Monoclinic Au7Cd3 from first principles

Au7Cd3 was derived from Au7Ag3 (C2/m) by replacing Ag by Cd.

Method
VASP relaxed the cell in r2SCAN, with PBE PAW potentials (Cd, Au), a 450 eV cutoff, Gaussian smearing of 0.1 eV. A copy was also relaxed with PBEsol (VASP) and the machine-learned potential PET-MAD-S 1.6.

Computing times, on virtual CPUs of a shared Intel Xeon server
Method | k-points | One run
r2SCAN (VASP) | 7×5×7 | 2.9 min on 4 CPUs
PBEsol (VASP) | 7×5×7 | 3.9 min on 1 CPU
r2SCAN+rVV10 (VASP) | 7×5×7 | 6.4 min on 4 CPUs
PET-MAD-S 1.6 | n/a | under 1 s on 1 CPU
One run is the wall time to compute the 10-atom cell from scratch, at fixed geometry with those k-points, plus any analysis of its bands, orbitals and charges, which differs between methods.

The density of states is a broadened average over interpolated bands, and can be 20% or more from the value at the Fermi level itself.

Structure
data_Au7Cd3
_symmetry_space_group_name_H-M 'C2/m'
_symmetry_Int_Tables_number 12
_cell_length_a 15.142
_cell_length_b 4.21
_cell_length_c 5.846
_cell_angle_alpha 90
_cell_angle_beta 101.93
_cell_angle_gamma 90
loop_
_atom_site_label
_atom_site_fract_x
_atom_site_fract_y
_atom_site_fract_z
Cd1 0 0 0
Cd2 0.1978 0 0.6125
Au1 0 0 0.5
Au2 0.2002 0 0.11
Au3 0.4016 0 0.1968
Au4 0.6012 0 0.3048

Properties
Formation energy (eV/atom): r2SCAN gives −0.159, PBEsol gives −0.141, PET-MAD-S 1.6 gives −0.147
Volume per atom (Å³): r2SCAN gives 18.23, PBEsol gives 17.66, PET-MAD-S 1.6 gives 18.34
Bulk modulus (GPa): PET-MAD-S 1.6 gives 105
Density of states within 0.4 eV of E_F (states/eV per atom): r2SCAN gives 0.27, PBEsol gives 0.29

It has no band gap in r2SCAN, and the states at the Fermi level are mainly Au d, Au s and Au p.

Stability
At 0 K, PET-MAD-S 1.6 finds no imaginary vibration in a supercell of 40 atoms.